AgBiW2O8 (I-4)

The starting structure is a calculated one from the Open Quantum Materials Database.

Method
Structure relaxed by r2SCAN in our DFT code. Also run on that structure: the hybrid HSE06 (our DFT code) and the hybrid DD-r2SCANH+SOC (our DFT code). Relaxed separately: PBEsol (our DFT code).

Computing times, on virtual CPUs of a shared AMD EPYC server
Method | k-points | One run
r2SCAN (our DFT code) | 6×6×6 | 71 s on 1 CPU
PBEsol (our DFT code) | 6×6×6 | 39 s on 1 CPU
SCAN (VASP) | 6×6×6 | not given
TASK (VASP) | 6×6×6 | not given
HSE06 (our DFT code) | 4×4×4 | 69 s on 2 CPUs
DD-r2SCANH+SOC (our DFT code) | 4×4×4 | 2.8 min on 8 CPUs
HSE06+BSE (VASP) | 6×6×6 | not given
One run is the wall time to compute the 12-atom cell from scratch, at fixed geometry with those k-points, plus any analysis of its bands, orbitals and charges, which differs between methods. One run of DD-r2SCANH+SOC (our DFT code) leaves out the run for its permittivity. The time of a method with +BSE in its name includes its semilocal bands and screening, but not the run whose gap it borrows.

DD-r2SCANH is a dielectric-dependent global hybrid on r2SCAN, whose share of exact exchange is 1/ε∞. By the cell's electronic permittivity in r2SCAN, 1/ε∞ is 20.0%.

Properties
Property | Method and value
Band gap (eV) | r2SCAN gives 2.76, HSE06 gives 3.88, PBEsol gives 2.34, DD-r2SCANH+SOC gives 3.79
Formation energy (eV/atom) | r2SCAN gives −1.874, PBEsol gives −1.743
Volume per atom (Å³) | r2SCAN gives 13.48, PBEsol gives 13.25
Mean static permittivity | r2SCAN gives 39.2, PBEsol gives 28.3
Bulk modulus (GPa) | PBEsol gives 88
Harmonic-mean electron mass (m_e) | r2SCAN gives 1.232, PBEsol gives 1.264
Long-wavelength refractive index | r2SCAN gives 2.24, PBEsol gives 2.38

In r2SCAN the gap is indirect; the valence edge is mainly Ag d and O p; the conduction edge is mainly W d and Bi p. Excitons were added by the Bethe-Salpeter equation (HSE06+BSE, in VASP), on r2SCAN bands moved rigidly to the gap of HSE06. In tests, such excitons' binding energies lay 10 to 90% above those of published calculations. The ions are held still. In a polar crystal their screening weakens the real binding, at times severalfold if it is well under 1 eV. The equation's k-mesh and limited bands can put its refractive index 5% off, or 10% near the absorption edge. HSE06's gap is often 1 to 3 eV too narrow in a wide-gap crystal, and about 1 eV in a thin film, which puts the excitons too low by as much, and an index up to 15% too high. In HSE06+BSE, the lowest direct exciton's binding energy is 0.50 eV, the lowest bright exciton's energy is 3.47 eV and the mean refractive index at 589 nm is 2.34. The binding energy counts from the smallest direct gap, and that exciton is bright.

Stability
At 0 K, r2SCAN finds no imaginary vibration at the zone centre, though the machine-learned potential MACE-MPA-0 finds it unstable against strain.

Structure
{"space_group": "I-4 (No. 82)", "abc_angstrom": [5.311, 5.311, 11.468], "angles": [90, 90, 90], "sites": [["O", "8g", 0.3544, 0.263, 0.0884], ["O", "8g", 0.2371, 0.3409, 0.3331], ["Ag", "2a", 0, 0, 0], ["W", "2b", 0, 0, 0.5], ["W", "2c", 0, 0.5, 0.25], ["Bi", "2d", 0.5, 0, 0.25]]}

Ag has 8 O at 2.52 to 2.55 Å; Bi has 8 O at 2.45 to 2.48 Å; W has 4 O at 1.79 Å.